Relaxed structures: Ni4Te3SO4

In Ni4Te3SO4, the spins of the Ni atoms were started parallel, alternating in sign from one plane of Ni to the next, or absent. Indices refer to the conventional cell of the ordered crystal (I4mm). The atoms, the lattice and the sizes of the moments relaxed in each state.

Ni4Te3SO4 (I4mm), spins ferromagnetic, relaxed in PBEsol (VASP):
{"group": "I4mm", "cell": {"a": 5.279, "c": 14.041}, "sites": [["Ni", "2a", 0, 0, 0.2698], ["Ni", "2a", 0, 0, 0.8068], ["Ni", "4b", 0, 0.5, 0.217], ["O", "8c", 0.2495, 0.2495, 0.7512], ["S", "2a", 0, 0, 0.9623], ["Te", "2a", 0, 0, 0.4468], ["Te", "4b", 0, 0.5, 0.0378]]}

Ni4Te3SO4 (I4mm), spins alternating (110) planes, relaxed in PBEsol (VASP):
{"group": "I4mm", "cell": {"a": 5.279, "c": 14.042}, "sites": [["Ni", "2a", 0, 0, 0.1931], ["Ni", "2a", 0, 0, 0.7301], ["Ni", "4b", 0, 0.5, 0.2831], ["O", "8c", 0.2495, 0.2495, 0.2487], ["S", "2a", 0, 0, 0.0377], ["Te", "2a", 0, 0, 0.5531], ["Te", "4b", 0, 0.5, 0.4624]]}

Ni4Te3SO4 (I4mm), no spin, relaxed in PBEsol (VASP):
{"group": "I4mm", "cell": {"a": 5.261, "c": 14.141}, "sites": [["Ni", "2a", 0, 0, 0.271], ["Ni", "2a", 0, 0, 0.8071], ["Ni", "4b", 0, 0.5, 0.2163], ["O", "8c", 0.2487, 0.2487, 0.7515], ["S", "2a", 0, 0, 0.9589], ["Te", "2a", 0, 0, 0.4472], ["Te", "4b", 0, 0.5, 0.0386]]}
